Relaxed structures: WMoSi

In WMoSi, every Mo atom was replaced by Ti or Nb. Each began in the structure of WMoSi, and the atoms and the lattice relaxed within its symmetry.

WMoSi (Pmmn), relaxed in PBEsol (our DFT code):
{"group": "Pmmn", "origin": 2, "cell": {"a": 3.142, "b": 4.173, "c": 6.716}, "sites": [["Mo", "2a", 0.25, 0.25, 0.1546], ["Si", "2a", 0.25, 0.25, 0.791], ["W", "2b", 0.25, 0.75, 0.5095]]}

WMoSi (Pmmn), relaxed in optB88-vdW (VASP):
{"group": "Pmmn", "origin": 2, "cell": {"a": 3.181, "b": 4.207, "c": 6.778}, "sites": [["Mo", "2a", 0.25, 0.25, 0.1553], ["Si", "2a", 0.25, 0.25, 0.7918], ["W", "2b", 0.25, 0.75, 0.5092]]}

WMoSi (Pmmn), relaxed in SCAN (VASP):
{"group": "Pmmn", "origin": 2, "cell": {"a": 3.143, "b": 4.173, "c": 6.725}, "sites": [["Mo", "2a", 0.25, 0.25, 0.1547], ["Si", "2a", 0.25, 0.25, 0.7906], ["W", "2b", 0.25, 0.75, 0.5105]]}

WTiSi (Pmmn), relaxed in r2SCAN (our DFT code):
{"group": "Pmmn", "origin": 2, "cell": {"a": 3.256, "b": 4.108, "c": 6.918}, "sites": [["Si", "2a", 0.25, 0.25, 0.7758], ["Ti", "2a", 0.25, 0.25, 0.1464], ["W", "2b", 0.25, 0.75, 0.5125]]}

WTiSi (Pmmn), relaxed in PBEsol (our DFT code):
{"group": "Pmmn", "origin": 2, "cell": {"a": 3.229, "b": 4.094, "c": 6.894}, "sites": [["Si", "2a", 0.25, 0.25, 0.7771], ["Ti", "2a", 0.25, 0.25, 0.1468], ["W", "2b", 0.25, 0.75, 0.5132]]}

WTiSi (Pmmn), relaxed in SCAN (VASP):
{"group": "Pmmn", "origin": 2, "cell": {"a": 3.24, "b": 4.089, "c": 6.911}, "sites": [["Si", "2a", 0.25, 0.25, 0.7754], ["Ti", "2a", 0.25, 0.25, 0.1449], ["W", "2b", 0.25, 0.75, 0.5125]]}

WNbSi (Pmmn), relaxed in PBEsol (our DFT code):
{"group": "Pmmn", "origin": 2, "cell": {"a": 3.244, "b": 4.149, "c": 6.916}, "sites": [["Nb", "2a", 0.25, 0.25, 0.1498], ["Si", "2a", 0.25, 0.25, 0.7759], ["W", "2b", 0.25, 0.75, 0.5127]]}

WNbSi (Pmmn), relaxed in optB88-vdW (VASP):
{"group": "Pmmn", "origin": 2, "cell": {"a": 3.292, "b": 4.179, "c": 6.981}, "sites": [["Nb", "2a", 0.25, 0.25, 0.1506], ["Si", "2a", 0.25, 0.25, 0.7765], ["W", "2b", 0.25, 0.75, 0.512]]}

WNbSi (Pmmn), relaxed in SCAN (VASP):
{"group": "Pmmn", "origin": 2, "cell": {"a": 3.255, "b": 4.147, "c": 6.914}, "sites": [["Nb", "2a", 0.25, 0.25, 0.1499], ["Si", "2a", 0.25, 0.25, 0.7749], ["W", "2b", 0.25, 0.75, 0.513]]}

WTiSi (Pmmn), held on the lattice of WMoSi, relaxed in r2SCAN (our DFT code):
{"group": "Pmmn", "origin": 2, "cell": {"a": 3.163, "b": 4.184, "c": 6.736}, "sites": [["Si", "2a", 0.25, 0.25, 0.7777], ["Ti", "2a", 0.25, 0.25, 0.1474], ["W", "2b", 0.25, 0.75, 0.5153]]}

WTiSi (Pmmn), held on the lattice of WMoSi, relaxed in PBEsol (our DFT code):
{"group": "Pmmn", "origin": 2, "cell": {"a": 3.142, "b": 4.174, "c": 6.716}, "sites": [["Si", "2a", 0.25, 0.25, 0.7789], ["Ti", "2a", 0.25, 0.25, 0.1479], ["W", "2b", 0.25, 0.75, 0.5159]]}

WTiSi (Pmmn), held on the lattice of WMoSi, relaxed in SCAN (VASP):
{"group": "Pmmn", "origin": 2, "cell": {"a": 3.143, "b": 4.173, "c": 6.725}, "sites": [["Si", "2a", 0.25, 0.25, 0.7773], ["Ti", "2a", 0.25, 0.25, 0.1462], ["W", "2b", 0.25, 0.75, 0.5151]]}
